Relaxed structures: NbW2MoS8

In NbW2MoS8, every W atom was replaced by Ti or Ta. Each began in the structure of NbW2MoS8, and the atoms and the lattice relaxed within its symmetry.

NbTi2MoS8 (P-6m2), held on the lattice of NbW2MoS8, relaxed in PBE+D3(BJ) (VASP):
{"group": "P-6m2", "cell": {"a": 3.187, "c": 24.043}, "sites": [["Mo", "1f", "2/3", "1/3", 0.5], ["Nb", "1e", "2/3", "1/3", 0], ["S", "2h", "1/3", "2/3", 0.0668], ["S", "2h", "1/3", "2/3", 0.4355], ["S", "2i", "2/3", "1/3", 0.1866], ["S", "2i", "2/3", "1/3", 0.3143], ["Ti", "2h", "1/3", "2/3", 0.2503]]}
